Computed properties of YScV2O6 (P-3m1)

This crystal was derived from YScMn2O6 (P-3m1; itself made from YMnO3 by substitution) by replacing Mn by V.

VASP relaxed the cell in PBE, with PBE PAW potentials (O, Sc_sv, V_sv, Y_sv), a 520 eV cutoff, Gaussian smearing of 0.1 eV. A copy was also relaxed with the machine-learned potential MACE-MPA-0.

Computing times, on virtual CPUs of a shared server
Method | k-points | One run
PBE (VASP) | 11×11×3 | 3.3 min on 4 CPUs
MACE-MPA-0 | n/a | 1.2 s on 1 CPU
One run is the wall time to compute the 10-atom cell from scratch, at fixed geometry with those k-points, plus any analysis of its bands, orbitals and charges, which differs between methods.

A machine-learned potential finds that this structure, once disturbed, distorts and gains at least 13 meV per atom. The density of states is a broadened average over interpolated bands, and can be 20% or more from the value at the Fermi level itself. PBE often misses the gap of magnetic compounds like this one. The spins were started parallel, and another order may lie lower.

The crystal is trigonal (P-3m1). Its primitive cell in POSCAR format:
YScV2O6
1.0
3.3634 0 0
-1.6817 2.9128 0
0 0 12.2487
O Sc V Y
6 1 2 1
Direct
0.3333 0.6667 0.4083
0.6667 0.3333 0.9201
0.6667 0.3333 0.5917
0.3333 0.6667 0.0799
0 0 0.2434
0 0 0.7566
0 0 0
0.6667 0.3333 0.7564
0.3333 0.6667 0.2436
0 0 0.5

At 0 K, MACE-MPA-0 finds it unstable, with imaginary vibration in a supercell of 40 atoms (down to 101i cm⁻¹).

Property | Method and value
Formation energy (eV/atom) | PBE gives −2.857
Spin moment per atom (μB) | PBE gives 0.32
Volume per atom (Å³) | PBE gives 12.00, MACE-MPA-0 gives 12.38
Bulk modulus (GPa) | MACE-MPA-0 gives 160
Density of states at E_F (states/eV per atom) | PBE gives 0.32

It has no band gap in PBE, and the states at the Fermi level are mainly V d.